Relaxed structures: Ti2MoCo

In Ti2MoCo, every Co atom was replaced by Ni or Ru. Each began in the structure of Ti2MoCo, and the atoms and the lattice relaxed within its symmetry.

Ti2MoRu (P4/mmm), relaxed in PBEsol (VASP):
{"group": "P4/mmm", "cell": {"a": 3.069, "c": 6.231}, "sites": [["Mo", "1d", 0.5, 0.5, 0.5], ["Ru", "1c", 0.5, 0.5, 0], ["Ti", "2g", 0, 0, 0.2442]]}
